Relaxed structures: Ba2ZnMoO6

In Ba2ZnMoO6 at 4 GPa, every Zn atom was replaced by Mn, Fe or Ni. Each began in the structure of Ba2ZnMoO6, and the atoms and the lattice relaxed at 4 GPa within its symmetry.

Ba2MnMoO6 (Fm-3m), at 4 GPa, spin-polarized, relaxed in PBE (Quantum ESPRESSO):
{"group": "Fm-3m", "cell": {"a": 8.088}, "sites": [["Ba", "8c", 0.25, 0.25, 0.25], ["Mn", "4b", 0, 0, 0.5], ["Mo", "4a", 0, 0, 0], ["O", "24e", 0, 0, 0.2415]]}

Ba2FeMoO6 (Fm-3m), at 4 GPa, spin-polarized, relaxed in PBE (Quantum ESPRESSO):
{"group": "Fm-3m", "cell": {"a": 8.066}, "sites": [["Ba", "8c", 0.25, 0.25, 0.25], ["Fe", "4b", 0, 0, 0.5], ["Mo", "4a", 0, 0, 0], ["O", "24e", 0, 0, 0.2421]]}

Ba2NiMoO6 (Fm-3m), at 4 GPa, spin-polarized, relaxed in PBE (Quantum ESPRESSO):
{"group": "Fm-3m", "cell": {"a": 8.04}, "sites": [["Ba", "8c", 0.25, 0.25, 0.25], ["Mo", "4a", 0, 0, 0], ["Ni", "4b", 0, 0, 0.5], ["O", "24e", 0, 0, 0.2406]]}
